Relaxed structures: GeCu2O4

In GeCu2O4, one Ge atom in 4 was replaced by Ti, Ru or Pd. All runs used one cell of 28 atoms, in which the atoms and the lattice relaxed.

GeCu2O4 (started in C2/c), spin-polarized, relaxed in PBEsol:
{"group": "Fddd", "origin": 2, "cell": {"a": 7.872, "b": 7.873, "c": 9.923}, "sites": [["Cu", "16c", 0, 0, 0], ["Ge", "8b", 0.125, 0.125, 0.625], ["O", "32h", 0.0071, 0.0073, 0.2734]]}

Ti substituting for Ge in GeCu2O4 (C2/c), 1 in 4, spin-polarized, relaxed in HSE06:
{"group": "C222", "cell": {"a": 7.878, "b": 10.015, "c": 7.882}, "sites": [["Cu", "8l", 0.1234, 0.1281, 0.6271], ["Cu", "8l", 0.1269, 0.3723, 0.8768], ["Ge", "2a", 0, 0, 0], ["Ge", "4k", 0.25, 0.25, 0.2504], ["O", "8l", 0.1189, 0.3507, 0.1208], ["O", "8l", 0.1207, 0.149, 0.3813], ["O", "8l", 0.1292, 0.1019, 0.871], ["O", "8l", 0.1331, 0.3948, 0.6336], ["Ti", "2c", 0, 0.5, 0.5]]}

Ti substituting for Ge in GeCu2O4 (C2/c), 1 in 4, spin-polarized, relaxed in PBEsol:
{"group": "C222", "cell": {"a": 7.868, "b": 10.031, "c": 7.884}, "sites": [["Cu", "8l", 0.1247, 0.1285, 0.1273], ["Cu", "8l", 0.1273, 0.3716, 0.3757], ["Ge", "2d", 0, 0, 0.5], ["Ge", "4k", 0.25, 0.25, 0.7503], ["O", "8l", 0.117, 0.3504, 0.6182], ["O", "8l", 0.1184, 0.1495, 0.8835], ["O", "8l", 0.1304, 0.1022, 0.3693], ["O", "8l", 0.1342, 0.3951, 0.135], ["Ti", "2b", 0, 0.5, 0]]}

Ti substituting for Ge in GeCu2O4 (C2/c), 1 in 4, spin-polarized, relaxed in r2SCAN:
{"group": "C222", "cell": {"a": 7.891, "b": 9.851, "c": 7.897}, "sites": [["Cu", "8l", 0.1236, 0.128, 0.6271], ["Cu", "8l", 0.1269, 0.3723, 0.8767], ["Ge", "2a", 0, 0, 0], ["Ge", "4k", 0.25, 0.25, 0.2504], ["O", "8l", 0.1187, 0.3527, 0.1206], ["O", "8l", 0.1205, 0.147, 0.3816], ["O", "8l", 0.1293, 0.1039, 0.8709], ["O", "8l", 0.1337, 0.3925, 0.6343], ["Ti", "2c", 0, 0.5, 0.5]]}

Ti substituting for Ge in GeCu2O4 (C2/c), 1 in 4, spin-polarized, relaxed in r2SCAN+rVV10:
{"group": "C222", "cell": {"a": 7.898, "b": 9.599, "c": 7.904}, "sites": [["Cu", "8l", 0.1236, 0.1277, 0.6269], ["Cu", "8l", 0.1268, 0.3727, 0.8768], ["Ge", "2a", 0, 0, 0], ["Ge", "4k", 0.25, 0.25, 0.2503], ["O", "8l", 0.1192, 0.3559, 0.1211], ["O", "8l", 0.121, 0.1439, 0.381], ["O", "8l", 0.1289, 0.1068, 0.8713], ["O", "8l", 0.1333, 0.3896, 0.6339], ["Ti", "2c", 0, 0.5, 0.5]]}
